Relaxed structures: Nb3Sn

In Nb3Sn, one Sn atom in 8 was replaced by Ti, W or Pt. All runs used one cell of 32 atoms, in which the atoms and the lattice relaxed.

Nb3Sn (Pm-3n), relaxed in r2SCAN+D3(BJ):
{"group": "Pm-3n", "cell": {"a": 5.275}, "sites": [["Nb", "6d", 0, 0.25, 0.5], ["Sn", "2a", 0, 0, 0]]}

Ti substituting for Sn in Nb3Sn (Pm-3n), 1 in 8, relaxed in r2SCAN:
{"group": "Im-3", "cell": {"a": 10.588}, "sites": [["Nb", "24g", 0, 0.1224, 0.2475], ["Nb", "24g", 0, 0.3761, 0.2491], ["Sn", "6b", 0, 0, 0.5], ["Sn", "8c", 0.25, 0.25, 0.25], ["Ti", "2a", 0, 0, 0]]}

Ti substituting for Sn in Nb3Sn (Pm-3n), 1 in 8, relaxed in PBEsol:
{"group": "Im-3", "cell": {"a": 10.497}, "sites": [["Nb", "24g", 0, 0.1226, 0.2472], ["Nb", "24g", 0, 0.3761, 0.2492], ["Sn", "6b", 0, 0, 0.5], ["Sn", "8c", 0.25, 0.25, 0.25], ["Ti", "2a", 0, 0, 0]]}

Ti substituting for Sn in Nb3Sn (Pm-3n), 1 in 8, relaxed in r2SCAN+D3(BJ):
{"group": "Im-3", "cell": {"a": 10.53}, "sites": [["Nb", "24g", 0, 0.1224, 0.2476], ["Nb", "24g", 0, 0.376, 0.2492], ["Sn", "6b", 0, 0, 0.5], ["Sn", "8c", 0.25, 0.25, 0.25], ["Ti", "2a", 0, 0, 0]]}

W substituting for Sn in Nb3Sn (Pm-3n), 1 in 8, relaxed in r2SCAN:
{"group": "Im-3", "cell": {"a": 10.58}, "sites": [["Nb", "24g", 0, 0.122, 0.2462], ["Nb", "24g", 0, 0.3755, 0.2483], ["Sn", "6b", 0, 0, 0.5], ["Sn", "8c", 0.25, 0.25, 0.25], ["W", "2a", 0, 0, 0]]}

W substituting for Sn in Nb3Sn (Pm-3n), 1 in 8, relaxed in PBEsol:
{"group": "Im-3", "cell": {"a": 10.492}, "sites": [["Nb", "24g", 0, 0.1222, 0.2462], ["Nb", "24g", 0, 0.3756, 0.2485], ["Sn", "6b", 0, 0, 0.5], ["Sn", "8c", 0.25, 0.25, 0.25], ["W", "2a", 0, 0, 0]]}

W substituting for Sn in Nb3Sn (Pm-3n), 1 in 8, relaxed in r2SCAN+D3(BJ):
{"group": "Im-3", "cell": {"a": 10.523}, "sites": [["Nb", "24g", 0, 0.1221, 0.2466], ["Nb", "24g", 0, 0.3755, 0.2484], ["Sn", "6b", 0, 0, 0.5], ["Sn", "8c", 0.25, 0.25, 0.25], ["W", "2a", 0, 0, 0]]}

Pt substituting for Sn in Nb3Sn (Pm-3n), 1 in 8, relaxed in r2SCAN:
{"group": "Im-3", "cell": {"a": 10.572}, "sites": [["Nb", "24g", 0, 0.122, 0.2475], ["Nb", "24g", 0, 0.3729, 0.2479], ["Pt", "2a", 0, 0, 0], ["Sn", "6b", 0, 0, 0.5], ["Sn", "8c", 0.25, 0.25, 0.25]]}

Pt substituting for Sn in Nb3Sn (Pm-3n), 1 in 8, relaxed in PBEsol:
{"group": "Im-3", "cell": {"a": 10.482}, "sites": [["Nb", "24g", 0, 0.1224, 0.2467], ["Nb", "24g", 0, 0.3733, 0.2483], ["Pt", "2a", 0, 0, 0], ["Sn", "6b", 0, 0, 0.5], ["Sn", "8c", 0.25, 0.25, 0.25]]}

Pt substituting for Sn in Nb3Sn (Pm-3n), 1 in 8, relaxed in r2SCAN+D3(BJ):
{"group": "Im-3", "cell": {"a": 10.514}, "sites": [["Nb", "24g", 0, 0.1221, 0.2476], ["Nb", "24g", 0, 0.373, 0.248], ["Pt", "2a", 0, 0, 0], ["Sn", "6b", 0, 0, 0.5], ["Sn", "8c", 0.25, 0.25, 0.25]]}
